Relaxed structures: Rb3LuF6

In Rb3LuF6, one F atom in 18 (3-fold site) was replaced by O, Cl or Br. All runs used one cell of 30 atoms, in which the atoms and the lattice relaxed.

Rb3LuF6 (C2/m), relaxed in PBEsol:
{"group": "C2/m", "cell": {"a": 11.235, "b": 6.569, "c": 6.652, "beta": 123.81}, "sites": [["F", "4i", 0.2106, 0.5, 0.8229], ["F", "8j", 0.0657, 0.2729, 0.3523], ["Lu", "2d", 0, 0.5, 0.5], ["Rb", "2a", 0, 0, 0], ["Rb", "4i", 0.2449, 0, 0.7247]]}

Rb3LuF6 (C2/m), relaxed in r2SCAN:
{"group": "C2/m", "cell": {"a": 11.235, "b": 6.544, "c": 6.712, "beta": 123.72}, "sites": [["F", "4i", 0.2107, 0.5, 0.8196], ["F", "8j", 0.0648, 0.2718, 0.3521], ["Lu", "2d", 0, 0.5, 0.5], ["Rb", "2a", 0, 0, 0], ["Rb", "4i", 0.2443, 0, 0.7279]]}

Rb3LuF6 (C2/m), relaxed in r2SCAN+D3(BJ)-ATM:
{"group": "C2/m", "cell": {"a": 11.178, "b": 6.502, "c": 6.703, "beta": 123.68}, "sites": [["F", "4i", 0.2111, 0.5, 0.8201], ["F", "8j", 0.0651, 0.2708, 0.3522], ["Lu", "2d", 0, 0.5, 0.5], ["Rb", "2a", 0, 0, 0], ["Rb", "4i", 0.2443, 0, 0.7292]]}

O substituting for F (3-fold site) in Rb3LuF6 (C2/m), 1 in 18, spin-polarized, relaxed in HSE06:
30
Lattice="-3.7341 0 5.5771 7.6979 0 5.6297 -5.716 9.9751 -0.0263" pbc="T T T"
Rb -3.839 6.795 1.465
F -0.556 4.738 1.821
F -0.6 1.756 2.069
Lu -1.871 3.336 2.766
Lu 3.881 0 2.893
F -3.123 4.922 3.478
F -3.187 8.506 3.634
F 2.529 1.469 3.661
F -3.165 1.921 3.725
Rb 0.092 6.494 4.039
Rb 0.102 0 4.087
F -0.661 3.513 4.54
F -6.377 6.462 4.514
F 5.019 0 4.695
Rb 7.601 0 5.628
Rb 2.016 3.315 5.593
Rb -3.7 6.66 5.566
O -1.117 0 6.603
F 4.645 3.168 6.618
F -1.071 6.807 6.592
Rb -1.857 3.18 7.069
Rb 3.909 0 7.237
F 1.426 5.238 7.425
F 1.414 1.505 7.618
F -4.302 8.47 7.592
F 1.382 8.219 7.673
Lu 0.111 6.639 8.369
F -1.141 5.053 9.082
F -1.183 8.054 9.328
Rb 2.074 3.481 9.643

O substituting for F (3-fold site) in Rb3LuF6 (C2/m), 1 in 18, spin-polarized, relaxed in PBEsol:
30
Lattice="-3.681 0 5.523 7.5715 0 5.5637 -5.6262 9.8381 -0.0204" pbc="T T T"
Rb -3.779 6.717 1.444
F -0.521 4.673 1.796
F -0.588 1.711 2.052
Lu -1.842 3.292 2.736
Lu 3.807 0 2.852
F -3.075 4.881 3.44
F 2.452 1.453 3.609
F -3.174 8.385 3.588
F -3.134 1.891 3.696
Rb 0.088 6.39 3.993
Rb 0.075 0 4.072
F -0.638 3.468 4.503
F -6.264 6.37 4.482
F 4.923 0 4.66
Rb 1.981 3.264 5.531
Rb -3.645 6.574 5.511
Rb 7.475 0 5.57
O -1.105 0 6.538
F 4.56 3.119 6.528
F -1.066 6.719 6.508
Rb -1.834 3.121 6.988
Rb 3.851 0 7.18
F 1.424 5.165 7.339
F 1.394 1.497 7.543
F -4.232 8.341 7.522
F 1.357 8.128 7.595
Lu 0.103 6.546 8.28
F -1.13 4.957 8.983
F -1.189 7.947 9.24
Rb 2.034 3.448 9.536

O substituting for F (3-fold site) in Rb3LuF6 (C2/m), 1 in 18, spin-polarized, relaxed in r2SCAN:
30
Lattice="-3.6945 0 5.5839 7.5663 0 5.6031 -5.6304 9.8156 -0.0096" pbc="T T T"
Rb -3.78 6.675 1.45
F -0.557 4.68 1.819
F -0.593 1.709 2.076
Lu -1.853 3.284 2.774
Lu 3.817 0 2.865
F -3.096 4.862 3.486
F 2.472 1.466 3.623
F -3.158 8.35 3.614
F -3.127 1.879 3.754
Rb 0.056 6.399 4.047
Rb 0.082 0 4.113
F -0.638 3.468 4.534
F -6.269 6.347 4.525
F 4.928 0 4.674
Rb 7.466 0 5.616
Rb 1.967 3.254 5.576
Rb -3.664 6.562 5.567
O -1.125 0 6.597
F 4.535 3.092 6.608
F -1.096 6.724 6.599
Rb -1.844 3.141 7.044
Rb 3.872 0 7.233
F 1.379 5.136 7.413
F 1.391 1.492 7.604
F -4.239 8.324 7.594
F 1.343 8.106 7.669
Lu 0.083 6.532 8.367
F -1.16 4.953 9.08
F -1.191 7.936 9.347
Rb 1.992 3.416 9.64

O substituting for F (3-fold site) in Rb3LuF6 (C2/m), 1 in 18, spin-polarized, relaxed in r2SCAN+D3(BJ)-ATM:
30
Lattice="-3.682 0 5.5791 7.5229 0 5.5863 -5.6024 9.759 -0.0036" pbc="T T T"
Rb -3.759 6.636 1.442
F -0.556 4.66 1.816
F -0.588 1.693 2.077
Lu -1.847 3.266 2.772
Lu 3.795 0 2.854
F -3.09 4.839 3.485
F 2.452 1.464 3.609
F -3.15 8.295 3.606
F -3.116 1.864 3.756
Rb 0.046 6.367 4.046
Rb 0.071 0 4.115
F -0.635 3.453 4.531
F -6.237 6.306 4.527
F 4.897 0 4.666
Rb 7.423 0 5.602
Rb 1.95 3.233 5.564
Rb -3.652 6.526 5.56
O -1.13 0 6.582
F 4.503 3.067 6.591
F -1.1 6.692 6.587
Rb -1.838 3.123 7.025
Rb 3.853 0 7.216
F 1.364 5.099 7.398
F 1.383 1.488 7.588
F -4.22 8.271 7.585
F 1.333 8.066 7.659
Lu 0.074 6.493 8.355
F -1.17 4.92 9.068
F -1.196 7.895 9.339
Rb 1.967 3.392 9.629

Cl substituting for F (3-fold site) in Rb3LuF6 (C2/m), 1 in 18, relaxed in HSE06:
30
Lattice="-3.7075 0 5.6295 7.9043 0 5.8562 -5.8059 9.9303 -0.1134" pbc="T T T"
Rb -3.898 6.523 1.421
F -0.697 1.865 1.875
F -0.583 4.851 1.914
Lu -1.889 3.399 2.801
Lu 4.103 0 3.134
Rb 0.324 0 3.616
F -3.102 8.428 3.601
F 2.704 1.502 3.715
F -3.173 1.926 3.674
F -3.111 4.927 3.676
Rb 0.172 6.377 4.211
F -6.4 6.46 4.409
F -0.594 3.47 4.522
F 5.023 0 5.019
Rb 7.652 0 5.701
Rb -3.732 6.769 5.68
Rb 2.074 3.161 5.794
Cl -0.951 0 6.465
F -1.047 6.419 6.798
F 4.758 3.511 6.911
Rb -1.8 3.407 7.164
Rb 4.125 0 7.575
F 1.402 8.065 7.618
F 1.516 5.08 7.657
F -4.068 8.45 7.914
F 1.738 1.48 8.027
Lu 0.21 6.531 8.544
F -1.013 5.003 9.419
F -1.074 8.004 9.417
Rb 2.271 3.554 9.953

Cl substituting for F (3-fold site) in Rb3LuF6 (C2/m), 1 in 18, relaxed in PBEsol:
30
Lattice="-3.6567 0 5.5809 7.7639 0 5.7846 -5.7103 9.7874 -0.1018" pbc="T T T"
Rb -3.838 6.431 1.409
F -0.696 1.83 1.841
F -0.563 4.799 1.895
Lu -1.865 3.36 2.779
Lu 4.032 0 3.089
F -3.075 8.287 3.54
Rb 0.308 0 3.569
F 2.635 1.5 3.642
F -3.136 1.899 3.662
F -3.071 4.881 3.656
Rb 0.163 6.276 4.179
F -6.28 6.365 4.384
F -0.57 3.422 4.486
F 4.908 0 4.981
Rb 7.51 0 5.629
Rb -3.682 6.692 5.633
Rb 2.028 3.095 5.735
Cl -0.939 0 6.387
F -1.064 6.306 6.729
F 4.646 3.482 6.83
Rb -1.785 3.357 7.091
Rb 4.066 0 7.515
F 1.358 7.957 7.523
F 1.491 4.989 7.577
F -3.986 8.319 7.851
F 1.724 1.468 7.953
Lu 0.189 6.427 8.462
F -1.018 4.906 9.338
F -1.083 7.888 9.345
Rb 2.216 3.511 9.861

Cl substituting for F (3-fold site) in Rb3LuF6 (C2/m), 1 in 18, relaxed in r2SCAN:
30
Lattice="-3.6727 0 5.6284 7.7346 0 5.7922 -5.7037 9.7837 -0.0819" pbc="T T T"
Rb -3.847 6.405 1.4
F -0.76 1.842 1.807
F -0.598 4.824 1.895
Lu -1.876 3.381 2.806
Lu 4.023 0 3.086
Rb 0.276 0 3.533
F -3.088 8.276 3.522
F 2.615 1.507 3.603
F -3.116 1.919 3.733
F -3.048 4.901 3.728
Rb 0.145 6.27 4.25
F -6.239 6.382 4.397
F -0.535 3.402 4.479
F 4.834 0 5.009
Rb 7.461 0 5.612
Rb -3.713 6.753 5.687
Rb 1.991 3.031 5.769
Cl -0.913 0 6.39
F -1.137 6.278 6.809
F 4.567 3.506 6.891
Rb -1.817 3.378 7.11
F 1.271 7.942 7.517
Rb 4.098 0 7.577
F 1.433 4.96 7.605
F -3.968 8.323 7.97
F 1.736 1.461 8.052
Lu 0.155 6.403 8.516
F -1.017 4.882 9.438
F -1.085 7.865 9.444
Rb 2.176 3.514 9.96

Cl substituting for F (3-fold site) in Rb3LuF6 (C2/m), 1 in 18, relaxed in r2SCAN+D3(BJ)-ATM:
30
Lattice="-3.664 0 5.6154 7.6779 0 5.7536 -5.671 9.7312 -0.0691" pbc="T T T"
Rb -3.833 6.373 1.383
F -0.775 1.834 1.782
F -0.599 4.812 1.88
Lu -1.871 3.373 2.8
Lu 3.991 0 3.063
Rb 0.256 0 3.504
F -3.09 8.223 3.49
F 2.581 1.508 3.559
F -3.097 1.916 3.749
F -3.031 4.893 3.731
Rb 0.14 6.232 4.255
F -6.192 6.351 4.392
F -0.521 3.38 4.461
F 4.766 0 4.999
Rb 7.393 0 5.567
Rb 1.969 2.987 5.746
Rb -3.702 6.744 5.677
Cl -0.912 0 6.348
F -1.164 6.239 6.787
F 4.507 3.492 6.856
Rb -1.826 3.358 7.067
F 1.232 7.897 7.467
Rb 4.079 0 7.558
F 1.408 4.919 7.565
F 1.727 1.455 8.04
F -3.944 8.276 7.971
Lu 0.136 6.358 8.485
F -1.024 4.839 9.416
F -1.09 7.815 9.433
Rb 2.147 3.5 9.939

Br substituting for F (3-fold site) in Rb3LuF6 (C2/m), 1 in 18, relaxed in HSE06:
30
Lattice="-3.7007 0 5.6486 7.9923 0 5.9425 -5.8465 9.9221 -0.147" pbc="T T T"
Rb -3.939 6.45 1.394
F -0.725 1.886 1.854
F -0.603 4.875 1.921
Lu -1.9 3.416 2.813
Lu 4.199 0 3.238
Rb 0.427 0 3.464
F -3.071 8.421 3.604
F -3.18 1.943 3.69
F -3.125 4.937 3.701
F 2.775 1.501 3.751
Rb 0.2 6.344 4.26
F -6.436 6.422 4.373
F -0.589 3.5 4.52
F 5.06 0 5.14
Rb 7.691 0 5.749
Rb -3.748 6.81 5.712
Rb 2.098 3.112 5.859
Br -0.85 0 6.405
F -1.026 6.374 6.869
F 4.821 3.548 7.016
Rb -1.794 3.472 7.19
F 1.421 8.036 7.649
Rb 4.228 0 7.701
F 1.543 5.047 7.716
F -3.995 8.45 8.019
F 1.852 1.472 8.166
Lu 0.245 6.506 8.609
F -0.979 4.985 9.497
F -1.034 7.979 9.485
Rb 2.346 3.578 10.056

Br substituting for F (3-fold site) in Rb3LuF6 (C2/m), 1 in 18, relaxed in PBEsol:
30
Lattice="-3.6542 0 5.597 7.8391 0 5.8535 -5.7466 9.7816 -0.1283" pbc="T T T"
Rb -3.878 6.364 1.387
F -0.728 1.854 1.812
F -0.587 4.825 1.899
Lu -1.877 3.378 2.792
Lu 4.119 0 3.179
Rb 0.405 0 3.409
F -3.046 8.279 3.532
F 2.701 1.503 3.66
F -3.142 1.917 3.684
F -3.084 4.891 3.684
Rb 0.186 6.247 4.225
F -6.307 6.333 4.353
F -0.56 3.448 4.481
F 4.928 0 5.091
Rb 7.531 0 5.661
Rb -3.705 6.736 5.661
Rb 2.042 3.045 5.789
Br -0.848 0 6.315
F -1.057 6.267 6.793
F 4.69 3.515 6.921
Rb -1.785 3.418 7.112
F 1.364 7.928 7.538
Rb 4.16 0 7.629
F 1.505 4.956 7.625
F -3.92 8.322 7.95
F 1.827 1.46 8.078
Lu 0.215 6.404 8.517
F -0.991 4.89 9.41
F -1.05 7.864 9.409
Rb 2.278 3.534 9.951

Br substituting for F (3-fold site) in Rb3LuF6 (C2/m), 1 in 18, relaxed in r2SCAN:
30
Lattice="-3.6776 0 5.6353 7.7999 0 5.8351 -5.7388 9.792 -0.0999" pbc="T T T"
Rb -3.893 6.359 1.382
F -0.8 1.865 1.774
F -0.629 4.851 1.886
Lu -1.891 3.401 2.814
Lu 4.1 0 3.161
Rb 0.373 0 3.355
F -3.064 8.279 3.503
F 2.674 1.513 3.603
F -3.057 4.92 3.75
F -3.124 1.947 3.762
Rb 0.168 6.247 4.289
F -6.258 6.361 4.361
F -0.519 3.431 4.461
F 4.826 0 5.106
Rb 7.458 0 5.61
Rb -3.736 6.809 5.706
Rb 2.003 2.983 5.806
Br -0.834 0 6.294
F -1.146 6.267 6.855
F 4.593 3.525 6.955
Rb -1.832 3.433 7.117
F 1.262 7.927 7.509
F 1.432 4.941 7.621
Rb 4.183 0 7.675
F -3.911 8.34 8.063
F 1.828 1.452 8.163
Lu 0.17 6.391 8.549
F -0.996 4.872 9.485
F -1.062 7.845 9.497
Rb 2.229 3.545 10.025

Br substituting for F (3-fold site) in Rb3LuF6 (C2/m), 1 in 18, relaxed in r2SCAN+D3(BJ)-ATM:
30
Lattice="-3.673 0 5.6171 7.7384 0 5.7821 -5.7057 9.7419 -0.0825" pbc="T T T"
Rb -3.88 6.331 1.364
F -0.821 1.856 1.746
F -0.634 4.837 1.865
Lu -1.889 3.394 2.807
Lu 4.064 0 3.125
Rb 0.356 0 3.317
F 2.64 1.517 3.544
F -3.066 8.225 3.462
F -3.106 1.95 3.783
F -3.038 4.913 3.753
Rb 0.162 6.209 4.291
F -0.503 3.408 4.438
F -6.208 6.334 4.355
F 4.742 0 5.086
Rb 7.375 0 5.546
Rb -3.727 6.803 5.691
Rb 1.979 2.939 5.774
Br -0.843 0 6.238
F -1.182 6.231 6.825
F 4.523 3.511 6.908
Rb -1.848 3.411 7.064
F 1.211 7.886 7.446
Rb 4.163 0 7.648
F 1.399 4.905 7.565
F 1.816 1.444 8.141
F -3.89 8.298 8.058
Lu 0.144 6.347 8.507
F -1.005 4.828 9.452
F -1.074 7.792 9.483
Rb 2.195 3.533 9.991
